Computed properties of PbB2ZrSO5 (P1)

This crystal was modelled from PbB2ZrO6 (R-3) by replacing 16.7% of the O by S in an ordered pattern.

Our DFT code relaxed the cell in r2SCAN, with our DFT code's soft PAW datasets, plane waves to 500 eV, Gaussian smearing of 0.02 eV. That geometry also served for the hybrid HSE06 (VASP). A copy was also relaxed with PBEsol (our DFT code).

Computing times, on virtual CPUs of a shared AMD EPYC server
Method | k-points | One run
r2SCAN (our DFT code) | 6×6×6 | 1.7 min on 1 CPU
PBEsol (our DFT code) | 6×6×6 | 72 s on 1 CPU
TASK (VASP) | 6×6×6 | not given
HSEsol (our DFT code) | 4×4×4 | 96 s on 1 CPU
HSE06 (VASP) | 4×4×4 | not given
One run is the wall time to compute the 10-atom cell from scratch, at fixed geometry with those k-points, plus any analysis of its bands, orbitals and charges, which differs between methods.

Spin-orbit coupling is left out of the properties listed below, though the crystal holds Pb. The formation energy's elemental references include the S8 molecule.

The crystal is triclinic (P1). Its primitive cell in POSCAR format:
PbB2ZrSO5
1.0
2.9447 1.4615 6.0489
-2.1982 1.4812 5.7078
0.3894 -3.178 5.9401
B S O Zr Pb
2 1 5 1 1
Direct
0.8306 0.752 0.7017
0.2071 0.247 0.2579
0.5 0.6768 0.0463
0.4037 0.3183 0.962
0.7807 0.0406 0.4851
0.3071 0.9579 0.4594
0.1018 0.5026 0.6908
0.9145 0.4709 0.3519
0.5069 0.486 0.5386
0.9475 0.0479 0.0063

At 0 K, r2SCAN finds no imaginary vibration at the zone centre.

Property | Method and value
Band gap (eV) | r2SCAN gives 3.63, HSE06 gives 4.36, PBEsol gives 3.16
Formation energy (eV/atom) | r2SCAN gives −2.395, PBEsol gives −2.237
Volume per atom (Å³) | r2SCAN gives 14.04, PBEsol gives 13.85
Mean static permittivity | r2SCAN gives 19.3, PBEsol gives 19.4
Bulk modulus (GPa) | PBEsol gives 65

In r2SCAN the gap is indirect; the valence edge is mainly S p and O p; the conduction edge is mainly Zr d and Pb p.